MnHg2Pb2 (Fmmm)

MnHg2Pb2 was built from MnHg2Sn2 (Fmmm; itself made from MnGa4 by substitution) by replacing Sn by Pb.

How was it computed?
Structure relaxed by PBEsol in the program GPAW. Relaxed separately: the machine-learned potential MACE-MPA-0.

Computing times, on virtual CPUs of a shared server
Method | k-points | One run
PBEsol (GPAW) | 8×8×8 | 3.1 min on 8 CPUs
TPSS (VASP) | 8×8×8 | not given
MACE-MPA-0 | n/a | under 1 s on 1 CPU
One run is the wall time to compute the 5-atom cell from scratch, at fixed geometry with those k-points, plus any analysis of its bands, orbitals and charges, which differs between methods.

The density of states is a broadened average over interpolated bands, and can be 20% or more from the value at the Fermi level itself. The formation energy's elemental references include antiferromagnetic fcc Mn. The spins were started parallel, and another order may lie lower.

Where are the atoms?
{"space_group": "Fmmm (No. 69)", "abc_angstrom": [6.383, 8.876, 8.896], "angles": [90, 90, 90], "sites": [["Mn", "4a", 0, 0, 0], ["Pb", "8d", 0.25, 0, 0.25], ["Hg", "8e", 0.25, 0.25, 0]]}

What does the calculation predict?
Formation energy (eV/atom): PBEsol gives 0.219, MACE-MPA-0 gives 0.203
Spin moment per atom (μB): PBEsol gives 0.52
Volume per atom (Å³): PBEsol gives 25.20, MACE-MPA-0 gives 27.75
Bulk modulus (GPa): MACE-MPA-0 gives 34
Density of states at E_F (states/eV per atom): PBEsol gives 0.62

It has no band gap in PBEsol.

What is known of its stability?
At 0 K, MACE-MPA-0 finds no imaginary vibration in a supercell of 40 atoms. In PBEsol it is unstable against its elements.